Crystal record: Cs2GeBr3Cl2I (Cm)

This crystal was derived from Cs2GeCl5I (I4mm) by replacing 60% of the Cl by Br in an ordered pattern.

How was it computed?
r2SCAN: meta-GGA DFT (VASP), gave the structure
HSE06: hybrid DFT (VASP), relaxed for itself
PBEsol: plane-wave DFT (GPAW), relaxed for itself

Computing times, on virtual CPUs of a shared AMD EPYC server
Method | k-points | One run
r2SCAN (VASP) | 5×5×5 | not given
r2SCAN (GPAW) | 5×5×5 | 3.2 min on 8 CPUs
PBEsol (GPAW) | 5×5×5 | 4 min on 2 CPUs
rSCAN (GPAW) | 5×5×5 | 4.7 min on 6 CPUs
mBEEF (VASP) | 5×5×5 | not given
HSE06 (VASP) | 2×2×2 | not given
One run is the wall time to compute the 9-atom cell from scratch, at fixed geometry with those k-points, plus any analysis of its bands, orbitals and charges, which differs between methods. Semilocal runs correct the energies, forces and stresses of HSE06 (VASP) for a coarse k-mesh, and a single run's time leaves them out.

Spin-orbit coupling is left out of the properties listed below, though the crystal holds I. The formation energy's elemental references include the Br2 molecule and the I2 molecule. The HSE06 k-mesh is coarse, which can put its gap about 0.05 eV off.

Where are the atoms?
The crystal is monoclinic (Cm). Its primitive cell in POSCAR format:
Cs2GeBr3Cl2I
1.0
-3.8751 3.8751 5.2892
3.9101 -3.9101 5.3424
3.8746 3.9096 -5.3158
Cl Br Ge I Cs
2 3 1 1 2
Direct
0.9714 0.9646 0
0.9656 0.5376 0
0.9807 0.9766 0.4561
0.524 0.977 0
0.5246 0.5205 0.5439
0.7549 0.7489 0
0.4942 0.4935 0
0.5004 0.9988 0.5007
0.9997 0.4982 0.4993

What does the calculation predict?
Property | r2SCAN | HSE06 | PBEsol
Band gap (eV) | 0.95 | 1.89 | 0.49
Formation energy (eV/atom) | −1.428 | −1.291 | −1.323
Volume per atom (Å³) | 35.79 | 37.34 | 33.95
Bulk modulus (GPa) | 11 | n/a | 11

In r2SCAN the gap is direct; the valence edge is mainly I p and Br p; the conduction edge is mainly Ge s and Br p. The hybrid M05 in the program VASP has no result, as it failed a test of convergence.

What is known of its stability?
At 0 K, PBEsol finds no imaginary vibration at the zone centre. Its r2SCAN energy of mixing from Cs2GeCl5I and Cs2GeBr5I in the I4mm structure is +3 meV/atom.